Relaxed structures: PbSe

Hydrostatic pressure was applied to PbSe. The atoms and the lattice relaxed at each pressure.

PbSe (Pm-3m), unstable to distortion according to a learned potential, relaxed in r2SCAN (our DFT code):
{"group": "Pm-3m", "cell": {"a": 3.765}, "sites": [["Pb", "1a", 0, 0, 0], ["Se", "1b", 0.5, 0.5, 0.5]]}

PbSe (Pm-3m), unstable to distortion according to a learned potential, relaxed in PBEsol (VASP):
{"group": "Pm-3m", "cell": {"a": 3.707}, "sites": [["Pb", "1a", 0, 0, 0], ["Se", "1b", 0.5, 0.5, 0.5]]}

PbSe (Pm-3m), unstable to distortion according to a learned potential, relaxed in LDA (ABINIT):
{"group": "Pm-3m", "cell": {"a": 3.669}, "sites": [["Pb", "1a", 0, 0, 0], ["Se", "1b", 0.5, 0.5, 0.5]]}

PbSe (Pm-3m), unstable to distortion according to a learned potential, relaxed in MS-B86bl (VASP):
{"group": "Pm-3m", "cell": {"a": 3.761}, "sites": [["Pb", "1a", 0, 0, 0], ["Se", "1b", 0.5, 0.5, 0.5]]}

PbSe (Pm-3m), unstable to distortion according to a learned potential, relaxed in SCAN (VASP):
{"group": "Pm-3m", "cell": {"a": 3.745}, "sites": [["Pb", "1a", 0, 0, 0], ["Se", "1b", 0.5, 0.5, 0.5]]}

PbSe (Pm-3m), unstable to distortion according to a learned potential, relaxed in HSE06 (our DFT code):
{"group": "Pm-3m", "cell": {"a": 3.75}, "sites": [["Pb", "1a", 0, 0, 0], ["Se", "1b", 0.5, 0.5, 0.5]]}

PbSe (Pm-3m), at 2 GPa, relaxed in r2SCAN (our DFT code):
{"group": "Pm-3m", "cell": {"a": 3.722}, "sites": [["Pb", "1a", 0, 0, 0], ["Se", "1b", 0.5, 0.5, 0.5]]}

PbSe (Pm-3m), at 2 GPa, relaxed in PBEsol (VASP):
{"group": "Pm-3m", "cell": {"a": 3.666}, "sites": [["Pb", "1a", 0, 0, 0], ["Se", "1b", 0.5, 0.5, 0.5]]}

PbSe (Pm-3m), at 2 GPa, relaxed in MS-B86bl (VASP):
{"group": "Pm-3m", "cell": {"a": 3.715}, "sites": [["Pb", "1a", 0, 0, 0], ["Se", "1b", 0.5, 0.5, 0.5]]}

PbSe (Pm-3m), at 2 GPa, relaxed in SCAN (VASP):
{"group": "Pm-3m", "cell": {"a": 3.703}, "sites": [["Pb", "1a", 0, 0, 0], ["Se", "1b", 0.5, 0.5, 0.5]]}

PbSe (Pm-3m), at 2 GPa, relaxed in HSE06 (our DFT code):
{"group": "Pm-3m", "cell": {"a": 3.706}, "sites": [["Pb", "1a", 0, 0, 0], ["Se", "1b", 0.5, 0.5, 0.5]]}

PbSe (Pm-3m), at 2 GPa, relaxed in LDA (CP2K):
{"group": "Pm-3m", "cell": {"a": 3.627}, "sites": [["Pb", "1a", 0, 0, 0], ["Se", "1b", 0.5, 0.5, 0.5]]}

PbSe (Pm-3m), at 4 GPa, relaxed in r2SCAN (our DFT code):
{"group": "Pm-3m", "cell": {"a": 3.684}, "sites": [["Pb", "1a", 0, 0, 0], ["Se", "1b", 0.5, 0.5, 0.5]]}

PbSe (Pm-3m), at 4 GPa, relaxed in PBEsol (VASP):
{"group": "Pm-3m", "cell": {"a": 3.63}, "sites": [["Pb", "1a", 0, 0, 0], ["Se", "1b", 0.5, 0.5, 0.5]]}

PbSe (Pm-3m), at 4 GPa, relaxed in MS-B86bl (VASP):
{"group": "Pm-3m", "cell": {"a": 3.674}, "sites": [["Pb", "1a", 0, 0, 0], ["Se", "1b", 0.5, 0.5, 0.5]]}

PbSe (Pm-3m), at 4 GPa, relaxed in SCAN (VASP):
{"group": "Pm-3m", "cell": {"a": 3.668}, "sites": [["Pb", "1a", 0, 0, 0], ["Se", "1b", 0.5, 0.5, 0.5]]}

PbSe (Pm-3m), at 4 GPa, relaxed in HSE06 (our DFT code):
{"group": "Pm-3m", "cell": {"a": 3.67}, "sites": [["Pb", "1a", 0, 0, 0], ["Se", "1b", 0.5, 0.5, 0.5]]}

PbSe (Pm-3m), at 4 GPa, relaxed in LDA (CP2K):
{"group": "Pm-3m", "cell": {"a": 3.594}, "sites": [["Pb", "1a", 0, 0, 0], ["Se", "1b", 0.5, 0.5, 0.5]]}

PbSe (Pm-3m), at 6 GPa, relaxed in r2SCAN (our DFT code):
{"group": "Pm-3m", "cell": {"a": 3.652}, "sites": [["Pb", "1a", 0, 0, 0], ["Se", "1b", 0.5, 0.5, 0.5]]}

PbSe (Pm-3m), at 6 GPa, relaxed in PBEsol (VASP):
{"group": "Pm-3m", "cell": {"a": 3.599}, "sites": [["Pb", "1a", 0, 0, 0], ["Se", "1b", 0.5, 0.5, 0.5]]}

PbSe (Pm-3m), at 6 GPa, relaxed in LDA (ABINIT):
{"group": "Pm-3m", "cell": {"a": 3.569}, "sites": [["Pb", "1a", 0, 0, 0], ["Se", "1b", 0.5, 0.5, 0.5]]}

PbSe (Pm-3m), at 6 GPa, relaxed in MS-B86bl (VASP):
{"group": "Pm-3m", "cell": {"a": 3.638}, "sites": [["Pb", "1a", 0, 0, 0], ["Se", "1b", 0.5, 0.5, 0.5]]}

PbSe (Pm-3m), at 6 GPa, relaxed in SCAN (VASP):
{"group": "Pm-3m", "cell": {"a": 3.637}, "sites": [["Pb", "1a", 0, 0, 0], ["Se", "1b", 0.5, 0.5, 0.5]]}

PbSe (Pm-3m), at 6 GPa, relaxed in HSE06 (our DFT code):
{"group": "Pm-3m", "cell": {"a": 3.637}, "sites": [["Pb", "1a", 0, 0, 0], ["Se", "1b", 0.5, 0.5, 0.5]]}
